Relaxed structures: CoNi3Ge2Si2

In CoNi3Ge2Si2, every Ni atom was replaced by Pd, Ir or Pt. Each began in the structure of CoNi3Ge2Si2, and the atoms and the lattice relaxed within its symmetry.

CoPt3Ge2Si2 (P4mm), held on the lattice of CoNi3Ge2Si2, relaxed in PBEsol (VASP):
{"group": "P4mm", "cell": {"a": 4.481, "c": 4.756}, "sites": [["Co", "1a", 0, 0, 0.6724], ["Ge", "2c", 0, 0.5, 0.8429], ["Pt", "1b", 0.5, 0.5, 0.663], ["Pt", "2c", 0, 0.5, 0.3369], ["Si", "1a", 0, 0, 0.1458], ["Si", "1b", 0.5, 0.5, 0.1592]]}
